Relaxed structures: MnFeNi6

In MnFeNi6, every Ni atom was replaced by Co, Pd or Pt. Each began in the structure of MnFeNi6, and the atoms and the lattice relaxed within its symmetry.

MnFeCo6 (P4/mmm), spin-polarized, relaxed in PBE (VASP):
{"group": "P4/mmm", "cell": {"a": 3.541, "c": 7.088}, "sites": [["Co", "1c", 0.5, 0.5, 0], ["Co", "1d", 0.5, 0.5, 0.5], ["Co", "4i", 0, 0.5, 0.2526], ["Fe", "1b", 0, 0, 0.5], ["Mn", "1a", 0, 0, 0]]}

MnFePd6 (P4/mmm), held on the lattice of MnFeNi6, spin-polarized, relaxed in PBE (VASP):
{"group": "P4/mmm", "cell": {"a": 3.559, "c": 7.108}, "sites": [["Fe", "1b", 0, 0, 0.5], ["Mn", "1a", 0, 0, 0], ["Pd", "1c", 0.5, 0.5, 0], ["Pd", "1d", 0.5, 0.5, 0.5], ["Pd", "4i", 0, 0.5, 0.2517]]}
